Relaxed structures: Ba2TbSbO6

In Ba2TbSbO6, one Tb atom in 4 was replaced by Ti, In or Gd. All runs used one cell of 40 atoms, in which the atoms and the lattice relaxed.

Ba2TbSbO6 (Fm-3m), spin-polarized, relaxed in r2SCANh:
{"group": "Fm-3m", "cell": {"a": 8.445}, "sites": [["Ba", "8c", 0.25, 0.25, 0.25], ["O", "24e", 0, 0, 0.2652], ["Sb", "4b", 0, 0, 0.5], ["Tb", "4a", 0, 0, 0]]}

In substituting for Tb in Ba2TbSbO6 (Fm-3m), 1 in 4, spin-polarized, relaxed in PBEsol:
{"group": "Pm-3m", "cell": {"a": 8.39}, "sites": [["Ba", "8g", 0.2476, 0.2476, 0.2476], ["In", "1a", 0, 0, 0], ["O", "6e", 0, 0, 0.2586], ["O", "6f", 0.2626, 0.5, 0.5], ["O", "12h", 0, 0.2362, 0.5], ["Sb", "1b", 0.5, 0.5, 0.5], ["Sb", "3d", 0, 0, 0.5], ["Tb", "3c", 0, 0.5, 0.5]]}

In substituting for Tb in Ba2TbSbO6 (Fm-3m), 1 in 4, spin-polarized, relaxed in r2SCAN:
{"group": "Pm-3m", "cell": {"a": 8.423}, "sites": [["Ba", "8g", 0.2476, 0.2476, 0.2476], ["In", "1a", 0, 0, 0], ["O", "6e", 0, 0, 0.2593], ["O", "6f", 0.264, 0.5, 0.5], ["O", "12h", 0, 0.2345, 0.5], ["Sb", "1b", 0.5, 0.5, 0.5], ["Sb", "3d", 0, 0, 0.5], ["Tb", "3c", 0, 0.5, 0.5]]}

In substituting for Tb in Ba2TbSbO6 (Fm-3m), 1 in 4, spin-polarized, relaxed in r2SCANh:
{"group": "Pm-3m", "cell": {"a": 8.403}, "sites": [["Ba", "8g", 0.2476, 0.2476, 0.2476], ["In", "1a", 0, 0, 0], ["O", "6e", 0, 0, 0.2595], ["O", "6f", 0.2645, 0.5, 0.5], ["O", "12h", 0, 0.2341, 0.5], ["Sb", "1b", 0.5, 0.5, 0.5], ["Sb", "3d", 0, 0, 0.5], ["Tb", "3c", 0, 0.5, 0.5]]}

Gd substituting for Tb in Ba2TbSbO6 (Fm-3m), 1 in 4, spin-polarized, relaxed in PBEsol:
{"group": "Pm-3m", "cell": {"a": 8.434}, "sites": [["Ba", "8g", 0.2504, 0.2504, 0.2504], ["Gd", "1a", 0, 0, 0], ["O", "6e", 0, 0, 0.2643], ["O", "6f", 0.2634, 0.5, 0.5], ["O", "12h", 0, 0.2368, 0.5], ["Sb", "1b", 0.5, 0.5, 0.5], ["Sb", "3d", 0, 0, 0.5], ["Tb", "3c", 0, 0.5, 0.5]]}

Gd substituting for Tb in Ba2TbSbO6 (Fm-3m), 1 in 4, spin-polarized, relaxed in r2SCAN:
{"group": "Pm-3m", "cell": {"a": 8.476}, "sites": [["Ba", "8g", 0.2505, 0.2505, 0.2505], ["Gd", "1a", 0, 0, 0], ["O", "6e", 0, 0, 0.2658], ["O", "6f", 0.2652, 0.5, 0.5], ["O", "12h", 0, 0.2353, 0.5], ["Sb", "1b", 0.5, 0.5, 0.5], ["Sb", "3d", 0, 0, 0.5], ["Tb", "3c", 0, 0.5, 0.5]]}
